Relaxed structures: YHf2N3

One point defect at a time was put into YHf2N3: N vacancy (site 1 of 2); Hf-on-Y antisite. The perfect cell has 30 atoms. Its lattice was held, and the atoms relaxed.

YHf2N3 (Immm), relaxed in r2SCAN:
{"group": "Immm", "cell": {"a": 3.26, "b": 4.65, "c": 9.837}, "sites": [["Hf", "4i", 0, 0, 0.3344], ["N", "2d", 0, 0.5, 0], ["N", "4j", 0, 0.5, 0.3218], ["Y", "2a", 0, 0, 0]]}

YHf2N3 (Immm), relaxed in PBEsol:
{"group": "Immm", "cell": {"a": 3.24, "b": 4.618, "c": 9.778}, "sites": [["Hf", "4i", 0, 0, 0.3344], ["N", "2d", 0, 0.5, 0], ["N", "4j", 0, 0.5, 0.3225], ["Y", "2a", 0, 0, 0]]}

A neutral N vacancy (site 1 of 2) in YHf2N3 (Immm), 30-atom cell, relaxed in r2SCAN:
{"group": "C2/m", "cell": {"a": 10.829, "b": 9.837, "c": 8.008, "beta": 119.08}, "sites": [["Hf", "4g", 0, 0.1674, 0], ["Hf", "8j", 0.1033, 0.329, 0.3939], ["Hf", "8j", 0.2024, 0.1651, 0.802], ["N", "4h", 0, 0.18, 0.5], ["N", "4i", 0.1008, 0, 0.9038], ["N", "4i", 0.203, 0.5, 0.2981], ["N", "8j", 0.1009, 0.3211, 0.9016], ["N", "8j", 0.202, 0.1771, 0.3006], ["Y", "2b", 0, 0.5, 0], ["Y", "4i", 0.0998, 0, 0.3988], ["Y", "4i", 0.1973, 0.5, 0.7963]]}

A neutral N vacancy (site 1 of 2) in YHf2N3 (Immm), 30-atom cell, relaxed in PBEsol:
{"group": "C2/m", "cell": {"a": 10.762, "b": 9.778, "c": 7.958, "beta": 119.12}, "sites": [["Hf", "4g", 0, 0.167, 0], ["Hf", "8j", 0.1032, 0.3282, 0.3934], ["Hf", "8j", 0.2023, 0.1651, 0.8021], ["N", "4h", 0, 0.1796, 0.5], ["N", "4i", 0.1014, 0, 0.9041], ["N", "4i", 0.2016, 0.5, 0.2994], ["N", "8j", 0.1004, 0.3223, 0.9007], ["N", "8j", 0.2021, 0.1764, 0.3013], ["Y", "2b", 0, 0.5, 0], ["Y", "4i", 0.0995, 0, 0.3988], ["Y", "4i", 0.1981, 0.5, 0.7971]]}

A neutral Hf-on-Y antisite in YHf2N3 (Immm), 30-atom cell, relaxed in r2SCAN:
{"group": "C2/m", "cell": {"a": 10.829, "b": 9.837, "c": 8.008, "beta": 119.08}, "sites": [["Hf", "2a", 0, 0, 0], ["Hf", "4g", 0, 0.3339, 0], ["Hf", "8j", 0.0988, 0.1651, 0.3977], ["Hf", "8j", 0.2005, 0.334, 0.802], ["N", "2c", 0, 0, 0.5], ["N", "4h", 0, 0.3212, 0.5], ["N", "4i", 0.0986, 0.5, 0.8988], ["N", "4i", 0.1947, 0, 0.2882], ["N", "8j", 0.0964, 0.1713, 0.903], ["N", "8j", 0.1998, 0.3214, 0.2998], ["Y", "4i", 0.102, 0.5, 0.4034], ["Y", "4i", 0.2003, 0, 0.8001]]}

A neutral Hf-on-Y antisite in YHf2N3 (Immm), 30-atom cell, relaxed in PBEsol:
{"group": "C2/m", "cell": {"a": 10.762, "b": 9.778, "c": 7.958, "beta": 119.12}, "sites": [["Hf", "2a", 0, 0, 0], ["Hf", "4g", 0, 0.3339, 0], ["Hf", "8j", 0.0991, 0.1651, 0.398], ["Hf", "8j", 0.2002, 0.3339, 0.8017], ["N", "2c", 0, 0, 0.5], ["N", "4h", 0, 0.3218, 0.5], ["N", "4i", 0.0986, 0.5, 0.8987], ["N", "4i", 0.195, 0, 0.2888], ["N", "8j", 0.0967, 0.1711, 0.9029], ["N", "8j", 0.1999, 0.3221, 0.2998], ["Y", "4i", 0.102, 0.5, 0.4034], ["Y", "4i", 0.2002, 0, 0.8002]]}
